Relaxed structures: SrNbO3

A uniaxial stress strained SrNbO3 along [001]. Positive strain is tensile. The atoms and the rest of the lattice relaxed, so that the only stress is the imposed one.

SrNbO3 (Pm-3m), -1% uniaxial strain along [001], relaxed in PBEsol (GPAW):
{"group": "P4/mmm", "cell": {"a": 4.022, "c": 3.973}, "sites": [["Nb", "1d", 0.5, 0.5, 0.5], ["O", "1c", 0.5, 0.5, 0], ["O", "2e", 0, 0.5, 0.5], ["Sr", "1a", 0, 0, 0]]}

SrNbO3 (Pm-3m), +1% uniaxial strain along [001], relaxed in PBEsol (GPAW):
{"group": "P4/mmm", "cell": {"a": 4.004, "c": 4.053}, "sites": [["Nb", "1d", 0.5, 0.5, 0.5], ["O", "1c", 0.5, 0.5, 0], ["O", "2e", 0, 0.5, 0.5], ["Sr", "1a", 0, 0, 0]]}

SrNbO3 (Pm-3m), +2% uniaxial strain along [001], relaxed in PBEsol (GPAW):
{"group": "P4/mmm", "cell": {"a": 3.995, "c": 4.093}, "sites": [["Nb", "1d", 0.5, 0.5, 0.5], ["O", "1c", 0.5, 0.5, 0], ["O", "2e", 0, 0.5, 0.5], ["Sr", "1a", 0, 0, 0]]}

SrNbO3 (Pm-3m), +2% uniaxial strain along [001], other dimensions held, relaxed in PBEsol (GPAW):
{"group": "P4/mmm", "cell": {"a": 4.013, "c": 4.093}, "sites": [["Nb", "1d", 0.5, 0.5, 0.5], ["O", "1c", 0.5, 0.5, 0], ["O", "2e", 0, 0.5, 0.5], ["Sr", "1a", 0, 0, 0]]}
